Relaxed structures: CoAg4Cu3

In CoAg4Cu3, every Ag atom was replaced by Al, Ni, Pt or Au. Each began in the structure of CoAg4Cu3, and the atoms and the lattice relaxed within its symmetry.

CoAg4Cu3 (P3m1), spin-polarized, relaxed in PBEsol (VASP):
{"group": "P3m1", "cell": {"a": 2.721, "c": 17.559}, "sites": [["Ag", "1a", 0, 0, 0.243], ["Ag", "1a", 0, 0, 0.4929], ["Ag", "1b", "1/3", "2/3", 0.6324], ["Ag", "1c", "2/3", "1/3", 0.882], ["Co", "1a", 0, 0, 0.7571], ["Cu", "1a", 0, 0, 0.0073], ["Cu", "1b", "1/3", "2/3", 0.1174], ["Cu", "1c", "2/3", "1/3", 0.368]]}

CoAl4Cu3 (P3m1), spin-polarized, relaxed in PBEsol (VASP):
{"group": "P3m1", "cell": {"a": 2.745, "c": 16.036}, "sites": [["Al", "1a", 0, 0, 0.2439], ["Al", "1a", 0, 0, 0.4978], ["Al", "1b", "1/3", "2/3", 0.6434], ["Al", "1c", "2/3", "1/3", 0.8714], ["Co", "1a", 0, 0, 0.7562], ["Cu", "1a", 0, 0, 0.9964], ["Cu", "1b", "1/3", "2/3", 0.1194], ["Cu", "1c", "2/3", "1/3", 0.3715]]}

CoNi4Cu3 (P3m1), held on the lattice of CoAg4Cu3, spin-polarized, relaxed in PBEsol (VASP):
{"group": "P3m1", "cell": {"a": 2.721, "c": 17.559}, "sites": [["Co", "1a", 0, 0, 0.7243], ["Cu", "1a", 0, 0, 0.9385], ["Cu", "1b", "1/3", "2/3", 0.1844], ["Cu", "1c", "2/3", "1/3", 0.4013], ["Ni", "1a", 0, 0, 0.2915], ["Ni", "1a", 0, 0, 0.5118], ["Ni", "1b", "1/3", "2/3", 0.6181], ["Ni", "1c", "2/3", "1/3", 0.83]]}
